Relaxed structures: ZrO2

In ZrO2, every O atom was replaced by S or Se. Each began in the structure of ZrO2, and the atoms and the lattice relaxed within its symmetry.

ZrSe2 (Fm-3m), unstable to distortion according to a learned potential, relaxed in r2SCAN:
{"group": "Fm-3m", "cell": {"a": 6.584}, "sites": [["Se", "8c", 0.25, 0.25, 0.25], ["Zr", "4a", 0, 0, 0]]}
